Relaxed structures: Hf4MoGe3

Films of Hf4MoGe3 with (101) faces were cut to different thicknesses. Each has the bulk's composition, and bare surfaces. Indices refer to the conventional cell of the ordered crystal (I4/mcm). The in-plane lattice was held at the bulk's, and all atoms relaxed.

The (101) surface of Hf4MoGe3 (I4/mcm), 4.7 Å film, relaxed in r2SCAN:
16
Lattice="7.8232 -0.0033 0 -0.885 7.773 0 0 0 16.9286" pbc="T T F"
Hf 1.276 2.247 6.831
Ge 6.698 1.166 6.876
Ge 4.952 4.977 7.058
Hf -0.569 6.491 7.185
Ge 2.683 0.01 7.459
Hf 4.19 2.383 7.497
Mo 2.41 4.962 7.579
Hf 4.289 7.26 8.443
Hf 6.944 3.657 8.485
Mo 1 5.958 9.349
Hf 0.105 0.765 9.432
Ge 1.612 3.137 9.47
Hf 3.98 4.429 9.743
Ge 6.281 5.94 9.87
Hf 3.019 0.9 10.097
Ge 5.42 1.978 10.052

The (101) surface of Hf4MoGe3 (I4/mcm), 4.7 Å film, relaxed in PBEsol:
16
Lattice="7.7779 0.0001 0 -0.8765 7.7284 0 0 0 16.9286" pbc="T T F"
Hf 1.256 2.225 6.838
Ge 6.633 1.156 6.885
Ge 4.918 4.969 7.078
Hf -0.569 6.452 7.179
Ge 2.666 0.005 7.473
Hf 4.132 2.383 7.535
Mo 2.396 4.925 7.596
Hf 6.915 3.631 8.45
Hf 4.258 7.229 8.479
Mo 0.999 5.935 9.332
Hf 0.14 0.748 9.394
Ge 1.606 3.126 9.455
Hf 3.964 4.408 9.749
Ge 6.255 5.891 9.85
Ge 5.417 1.975 10.043
Hf 3.015 0.906 10.091

The (101) surface of Hf4MoGe3 (I4/mcm), 7.0 Å film, relaxed in r2SCAN:
24
Lattice="7.8232 -0.0033 0 -0.885 7.773 0 0 0 19.2602" pbc="T T F"
Hf 1.235 2.236 6.632
Ge 6.553 1.141 6.982
Ge 4.766 4.978 7.047
Hf -0.726 6.58 7.178
Hf 4.077 2.351 7.432
Mo 2.163 4.823 7.42
Ge 2.534 0.015 7.794
Hf 7.025 3.732 8.111
Hf 4.159 7.16 8.62
Ge 1.681 3.179 9.327
Hf 0.256 0.802 9.439
Ge 5.589 1.933 9.63
Mo 1.201 5.783 9.63
Hf 4.181 4.28 9.821
Ge 6.383 5.964 9.933
Hf 3.12 1.105 10.64
Hf 7.214 3.563 11.149
Ge 3.142 6.454 11.466
Hf 6.174 0.478 11.828
Mo 0.139 6.631 11.84
Hf 2.21 3.958 12.082
Ge 0.884 1.461 12.213
Ge 4.693 2.802 12.278
Hf 5.495 5.414 12.628

The (101) surface of Hf4MoGe3 (I4/mcm), 7.0 Å film, relaxed in PBEsol:
24
Lattice="7.7779 0.0001 0 -0.8765 7.7284 0 0 0 19.2602" pbc="T T F"
Hf 1.223 2.229 6.654
Ge 6.502 1.145 7.02
Ge 4.732 4.961 7.064
Hf -0.718 6.541 7.196
Mo 2.153 4.806 7.447
Hf 4.03 2.35 7.463
Ge 2.52 0.011 7.813
Hf 6.985 3.723 8.118
Hf 4.135 7.124 8.64
Ge 1.669 3.158 9.333
Hf 0.255 0.791 9.432
Ge 5.562 1.93 9.63
Mo 1.204 5.76 9.63
Hf 4.153 4.257 9.828
Ge 6.344 5.928 9.927
Hf 3.106 1.097 10.62
Hf 7.183 3.546 11.142
Ge 3.122 6.419 11.448
Hf 6.153 0.455 11.797
Mo 0.149 6.595 11.813
Hf 2.197 3.937 12.064
Ge 0.89 1.447 12.197
Ge 4.677 2.775 12.241
Hf 5.472 5.381 12.606

The (101) surface of Hf4MoGe3 (I4/mcm), 9.3 Å film, relaxed in r2SCAN:
32
Lattice="7.8232 -0.0033 0 -0.885 7.773 0 0 0 21.5919" pbc="T T F"
Hf 1.402 2.268 6.758
Ge 6.742 1.202 6.878
Ge 4.929 5.035 7.013
Hf -0.582 6.626 7.139
Hf 4.29 2.398 7.329
Mo 2.342 4.938 7.478
Ge 2.684 0.016 7.689
Hf 7.107 3.786 8.155
Hf 4.363 7.253 8.517
Hf 0.291 0.843 9.442
Ge 1.692 3.247 9.386
Ge 5.638 1.998 9.634
Mo 1.3 5.847 9.555
Hf 4.195 4.426 9.776
Ge 6.478 6.021 10.023
Hf 3.136 1.064 10.347
Hf 7.218 3.656 11.245
Ge 2.992 6.471 11.569
Hf 6.159 0.293 11.816
Ge 4.716 2.721 11.958
Mo 0.346 6.649 12.037
Hf 2.24 3.88 12.15
Ge 0.839 1.476 12.206
Hf 5.106 5.24 13.075
Hf 3.248 0.933 13.437
Ge -0.153 4.707 13.903
Mo -0.696 7.557 14.113
Hf 6.064 2.321 14.263
Hf 2.228 5.87 14.453
Ge 4.54 7.457 14.579
Ge 3.612 3.517 14.714
Hf 1.129 2.454 14.834

The (101) surface of Hf4MoGe3 (I4/mcm), 9.3 Å film, relaxed in PBEsol:
32
Lattice="7.7779 0.0001 0 -0.8765 7.7284 0 0 0 21.5919" pbc="T T F"
Hf 1.361 2.253 6.782
Ge 6.658 1.213 6.936
Ge 4.878 5.019 7.033
Hf -0.61 6.591 7.172
Hf 4.196 2.403 7.394
Mo 2.321 4.918 7.505
Ge 2.648 0.002 7.716
Hf 7.057 3.779 8.169
Hf 4.317 7.212 8.555
Hf 0.291 0.833 9.449
Ge 1.686 3.227 9.387
Ge 5.611 1.991 9.637
Mo 1.289 5.817 9.572
Hf 4.176 4.402 9.794
Ge 6.437 5.99 10.031
Hf 3.119 1.06 10.353
Hf 7.178 3.637 11.239
Ge 2.983 6.435 11.561
Hf 6.12 0.295 11.798
Ge 4.686 2.706 11.955
Mo 0.353 6.608 12.019
Hf 2.228 3.864 12.143
Ge 0.833 1.469 12.205
Hf 5.103 5.213 13.037
Hf 3.24 0.918 13.423
Ge -0.13 4.695 13.876
Mo -0.679 7.507 14.087
Hf 6.1 2.294 14.198
Hf 2.252 5.834 14.42
Ge 4.541 7.406 14.559
Ge 3.639 3.484 14.656
Hf 1.157 2.444 14.81

The (101) surface of Hf4MoGe3 (I4/mcm), 11.7 Å film, relaxed in r2SCAN:
40
Lattice="7.8232 -0.0033 0 -0.885 7.773 0 0 0 23.9235" pbc="T T F"
Hf 1.289 2.206 6.696
Ge 6.622 1.143 6.887
Ge 4.83 4.976 7.007
Hf -0.668 6.584 7.142
Hf 4.166 2.35 7.349
Mo 2.223 4.877 7.414
Ge 1.72 7.747 7.706
Hf 7.036 3.745 8.117
Hf 4.271 7.177 8.536
Ge 1.661 3.197 9.322
Hf 0.245 0.791 9.418
Ge 5.583 1.925 9.595
Mo 1.263 5.799 9.562
Hf 4.173 4.346 9.775
Ge 6.434 5.98 10.047
Hf 3.07 1.043 10.394
Hf 7.19 3.537 11.16
Ge 2.982 6.458 11.552
Hf 6.147 0.326 11.798
Ge 4.679 2.69 11.962
Mo 0.355 6.612 11.962
Hf 2.165 3.882 12.125
Ge 0.791 1.432 12.372
Hf 5.238 5.28 12.764
Hf 3.224 0.905 13.529
Ge -0.072 4.808 13.876
Hf 6.382 2.374 14.148
Ge 3.818 3.502 14.328
Mo -0.555 7.422 14.362
Hf 2.407 5.843 14.506
Ge 4.639 7.521 14.602
Hf 1.361 2.793 15.388
Hf 5.462 5.151 15.806
Ge 2.215 0.323 16.217
Mo 7.129 0.495 16.509
Hf 4.4 2.142 16.575
Hf 0.443 5.592 16.781
Ge 6.934 3.098 16.917
Ge 2.923 4.445 17.037
Hf 3.695 7.04 17.227

The (101) surface of Hf4MoGe3 (I4/mcm), 11.7 Å film, relaxed in PBEsol:
40
Lattice="7.7779 0.0001 0 -0.8765 7.7284 0 0 0 23.9235" pbc="T T F"
Hf 1.255 2.208 6.733
Ge 6.543 1.162 6.952
Ge 4.779 4.968 7.035
Hf -0.692 6.558 7.189
Hf 4.083 2.365 7.42
Mo 2.201 4.872 7.451
Ge 1.696 7.702 7.738
Hf 6.984 3.746 8.144
Hf 4.226 7.146 8.581
Ge 1.654 3.192 9.333
Hf 0.243 0.795 9.434
Ge 5.553 1.925 9.61
Mo 1.251 5.782 9.587
Hf 4.15 4.334 9.804
Ge 6.394 5.96 10.058
Hf 3.05 1.047 10.408
Hf 7.153 3.529 11.166
Ge 2.968 6.427 11.555
Hf 6.115 0.329 11.798
Ge 4.656 2.679 11.962
Mo 0.354 6.571 11.962
Hf 2.156 3.864 12.125
Ge 0.792 1.425 12.369
Hf 5.218 5.256 12.757
Hf 3.215 0.899 13.516
Ge -0.059 4.776 13.866
Hf 6.356 2.363 14.119
Ge 3.805 3.486 14.314
Mo -0.532 7.374 14.336
Hf 2.405 5.81 14.489
Ge 4.627 7.483 14.59
Hf 1.364 2.756 15.343
Hf 5.453 5.113 15.779
Ge 2.202 0.304 16.185
Mo 7.111 0.487 16.472
Hf 4.408 2.074 16.503
Hf 0.458 5.531 16.735
Ge 6.916 3.06 16.888
Ge 2.936 4.384 16.972
Hf 3.694 6.976 17.19
